Crystal record: PdSnTe (F-43m)

PdSnTe was built from PdGeTe (F-43m) by replacing Ge by Sn.

Structure relaxed by PBEsol in our DFT code. Relaxed separately: the hybrid HSE06 (our DFT code).

Computing times, on virtual CPUs of a shared AMD EPYC server
Method | k-points | One run
PBEsol (our DFT code) | 10×10×10 | 20 s on 1 CPU
r2SCAN (our DFT code) | 10×10×10 | 29 s on 1 CPU
r2SCAN-L (VASP) | 10×10×10 | not given
HSE06 (our DFT code) | 8×8×8 | 30 s on 4 CPUs
HISS+SOC (our DFT code) | 8×8×8 | 96 s on 12 CPUs
One run is the wall time to compute the 3-atom cell from scratch, at fixed geometry with those k-points, plus any analysis of its bands, orbitals and charges, which differs between methods.

The plasma energy is the unscreened one, from the bands' slopes on the Fermi surface, which was sampled on a fine grid of its own, and not on the k-mesh. It is not the plasmon's energy, which is shifted by transitions between bands. Among metals that have been measured, Drude fits to optical data mostly come within 10% of such values for simple and noble metals. They are up to about 40% lower for transition metals and their compounds, and lower still for strongly correlated ones. The product ρλ of resistivity and mean free path follows from the Fermi surface alone, which was sampled on a fine grid of its own, and not on the k-mesh. It assumes one mean free path λ for all electrons, and gives neither ρ nor λ by itself. The smaller it is, the less resistivity a thin film's or wire's surfaces add. As a guide to real films it is rough: among metals that have been measured, fits to resistivity against thickness match it for some, and are larger for most, at times tenfold. HSE06 tends to make a metal's bands too wide and its moments too large, so a GGA is often nearer to measurement.

Property | PBEsol | HSE06
Formation energy (eV/atom) | −0.364 | −0.419
Volume per atom (Å³) | 23.82 | 24.52
Drude plasma energy (mean over directions), in eV | 1.80 | n/a
Resistivity times mean free path, ρλ (mean over directions), in 10⁻¹⁶ Ω m² | 69.5 | n/a

It has no band gap in PBEsol, and the states at the Fermi level are mainly Te p and Pd d. It has none in HSE06 or HISS+SOC either.

At 0 K, PBEsol finds no imaginary vibration in a supercell of 192 atoms, though the machine-learned potential SevenNet-l3i5 finds almost no stiffness against one strain.

The crystal is cubic (F-43m). Its primitive cell in JSON:
{"lattice_angstrom": [[0.0, 3.2936, 3.2936], [3.2936, 0.0, 3.2936], [3.2936, 3.2936, 0.0]], "species": ["Sn", "Pd", "Te"], "fractional": [[0.75, 0.75, 0.75], [0.0, 0.0, 0.0], [0.25, 0.25, 0.25]]}